Triclinic C7H7IO4 from first principles

This crystal was modelled from C7H7ClO4 (P-1) by replacing Cl by I.

Method
VASP relaxed the cell in HSE06+D3, with PBE PAW potentials (H, C, O, I_GW), a 520 eV cutoff, Gaussian smearing of 0.02 eV, 25% exact exchange screened at 0.2 1/Å, and energies, forces and stresses corrected to twice the k-points along each axis by r2SCAN's change. A copy was also relaxed with r2SCAN+D3(BJ) (our DFT code).

Computing times, on virtual CPUs of a shared AMD EPYC server
Method | k-points | One run
HSE06+D3 (VASP) | 4×2×1 | not given
r2SCAN+D3(BJ) (our DFT code) | 6×3×2 | 2.1 min on 1 CPU
r2SCAN+D4 (VASP) | 6×3×2 | not given
HLE17 (VASP) | 6×3×2 | not given
DD-PBE0 (our DFT code) | 3×2×1 | 88 s on 1 CPU
HSE06+BSE (VASP) | 7×3×2 | not given
One run is the wall time to compute the 38-atom cell from scratch, at fixed geometry with those k-points, plus any analysis of its bands, orbitals and charges, which differs between methods. One run of DD-PBE0 (our DFT code) leaves out the run for its permittivity. Semilocal runs correct the energies, forces and stresses of HSE06+D3 (VASP) for a coarse k-mesh, and a single run's time leaves them out. The time of a method with +BSE in its name includes its semilocal bands and screening, but not the run whose gap it borrows.

Spin-orbit coupling is left out of the properties listed below, though the crystal holds I. The formation energy's elemental references include diamond-cubic C and the I2 molecule. HSE06+D3 (VASP): In tests on layered crystals, this functional mostly had a layer's own lattice within 1%, but put the layers 2 to 3% too far apart. The HSE06+D3 k-mesh is coarse, which can put its gap about 0.1 eV off.

Structure
The crystal is triclinic, P-1 (No. 2), with a = 4.080 Å, b = 8.351 Å, c = 13.149 Å, α = 82.8°, β = 88.9°, γ = 83.1°. Its sites are H 2i (0.715, 0.135, 0.2344), 2i (0.350, 0.906, 0.0693), 2i (0.862, 0.021, 0.4112), 2i (0.228, 0.207, 0.0961), 2i (0.962, 0.326, 0.0339), 2i (0.533, 0.569, 0.3608), 2i (0.224, 0.441, 0.1519); C 2i (0.488, 0.756, 0.2333), 2i (0.467, 0.082, 0.8014), 2i (0.673, 0.011, 0.2629), 2i (0.244, 0.054, 0.6380), 2i (0.299, 0.212, 0.6019), 2i (0.427, 0.308, 0.6659), 2i (0.345, 0.658, 0.1644); O 2i (0.319, 0.508, 0.2017), 2i (0.257, 0.716, 0.0762), 2i (0.559, 0.011, 0.8958), 2i (0.091, 0.311, 0.0966); I 2i (0.193, 0.299, 0.4492).

Properties
Band gap (eV): HSE06+D3 gives 3.47, r2SCAN+D3(BJ) gives 2.59
Formation energy (eV/atom): r2SCAN+D3(BJ) gives −0.520
Volume per atom (Å³): HSE06+D3 gives 11.61, r2SCAN+D3(BJ) gives 11.33

In HSE06+D3 the gap is nearly direct; the conduction edge is mainly C p and O p. The hybrid DD-PBE0 in our DFT code disagrees on the band gap, giving 4.97 eV. Excitons were added by the Bethe-Salpeter equation (HSE06+BSE, in VASP), on r2SCAN bands moved rigidly to the gap of HSE06+D3. In tests, such excitons' binding energies lay 10 to 90% above those of published calculations. The ions are held still. In a polar crystal their screening weakens the real binding, at times severalfold if it is well under 1 eV. HSE06's gap is often 1 to 3 eV too narrow in a wide-gap crystal, and about 1 eV in a thin film, which puts the excitons too low by as much, and an index up to 15% too high. In HSE06+BSE, the lowest direct exciton's binding energy is 1.23 eV and the lowest bright exciton's energy is 2.25 eV. The binding energy counts from the smallest direct gap, and that exciton is bright.

Stability
At 0 K, rVV10 in our DFT code finds no imaginary vibration at the zone centre.